Relaxed structures: InGaPSb

One point defect at a time was put into InGaPSb: Ga vacancy; In interstitial. The perfect cell has 28 atoms. Its lattice was held, and the atoms relaxed.

A neutral Ga vacancy in InGaPSb (R3m), 28-atom cell, relaxed in PBEsol (VASP):
{"group": "R3", "cell": {"a": 11.148, "c": 21.121}, "sites": [["Ga", "9b", 0.0459, 0.2394, 0.6638], ["Ga", "9b", 0.1454, 0.7127, 0.0001], ["In", "3a", 0, 0, 0.5149], ["In", "9b", 0.0314, 0.1747, 0.1795], ["In", "9b", 0.1518, 0.7348, 0.5087], ["P", "3a", 0, 0, 0.6362], ["P", "9b", 0.046, 0.2332, 0.3002], ["P", "9b", 0.1372, 0.716, 0.63], ["Sb", "3a", 0, 0, 0.0109], ["Sb", "9b", 0.0696, 0.2602, 0.7902], ["Sb", "9b", 0.1505, 0.7396, 0.126]]}

A neutral In interstitial in InGaPSb (R3m), 28-atom cell, relaxed in PBEsol (VASP):
29
Lattice="-6.3204 1.2164 7.0402 -2.1068 6.0818 -7.0402 -4.2136 -4.8654 -7.0402" pbc="T T T"
Ga -6.265 1.181 -13.861
Sb -4.183 2.41 -9.602
Sb -6.36 -1.314 -9.504
Sb -8.384 2.416 -9.468
Ga -6.281 3.63 -7.968
Ga -6.262 -1.232 -6.869
Ga -8.531 2.271 -6.765
In -3.93 2.306 -6.757
P -4.134 -2.453 -6.402
P -6.316 1.135 -6.25
P -10.589 1.092 -6.164
P -4.165 4.962 -6.237
In -4.203 -2.448 -3.908
In -6.258 1.17 -3.722
In -8.342 4.804 -3.742
In -4.181 4.863 -3.708
In -8.36 -2.344 -3.63
In -10.571 1.117 -3.64
In -1.905 1.086 -3.593
Sb -4.142 -0.027 -2.461
Sb -6.255 3.593 -2.469
Sb -8.374 0.075 -2.417
Ga -8.275 -0.103 0.209
Ga -6.2 3.598 0.196
Ga -4.164 0.16 0.25
P -6.221 -1.312 0.765
P -8.094 2.234 0.923
P -4.115 2.523 0.879
Sb -6.123 1.097 4.628
